MnFe3Co4P4 (Pm)

This crystal was derived from MnCoP (Pnma) by replacing 75% of the Mn by Fe in an ordered pattern.

The geometry is from PBEsol (VASP, 500 eV cutoff) under symmetry constraints. Values from the machine-learned potential SevenNet-l3i5 follow a separate relaxation.

Computing times, on virtual CPUs of a shared server
Method | k-points | One run
PBEsol (VASP) | 5×9×5 | 2.5 min on 8 CPUs
SevenNet-l3i5 | n/a | under 1 s on 1 CPU
One run is the wall time to compute the 12-atom cell from scratch, at fixed geometry with those k-points, plus any analysis of its bands, orbitals and charges, which differs between methods.

The density of states is a broadened average over interpolated bands, and can be 20% or more from the value at the Fermi level itself. The formation energy's elemental references include antiferromagnetic fcc Mn and orthorhombic P. Bulk MnFe3Co4P4 was computed with parallel spins. At its relaxed geometry under PBEsol, one antiparallel start ends about 100 meV per magnetic atom higher, and no other order was tried.

Formation energy (eV/atom): PBEsol gives −0.673, SevenNet-l3i5 gives −0.589
Spin moment per atom (μB): PBEsol gives 0.73
Volume per atom (Å³): PBEsol gives 10.55, SevenNet-l3i5 gives 10.95
Bulk modulus (GPa): SevenNet-l3i5 gives 144
Density of states within 0.4 eV of E_F (states/eV per atom): PBEsol gives 0.66

It has no band gap in PBEsol, and the states at the Fermi level are mainly Fe d and Co d.

At 0 K, SevenNet-l3i5 finds no imaginary vibration in a supercell of 24 atoms.

The crystal is monoclinic (Pm). Its primitive cell in extended XYZ format, in Å:
12
Lattice="5.6386 0 -0.0037 0 3.4619 0 -0.0042 0 6.4874" pbc="T T T"
P 4.207 0.865 2.465
P 1.447 2.596 4.031
P 1.347 0.865 0.79
P 4.281 2.596 5.662
Fe 0.166 2.596 2.184
Fe 5.466 0.865 4.31
Fe 2.636 0.865 5.42
Mn 2.992 2.596 1.086
Co 2.019 0.865 2.816
Co 3.615 2.596 3.658
Co 4.839 0.865 0.418
Co 0.79 2.596 6.062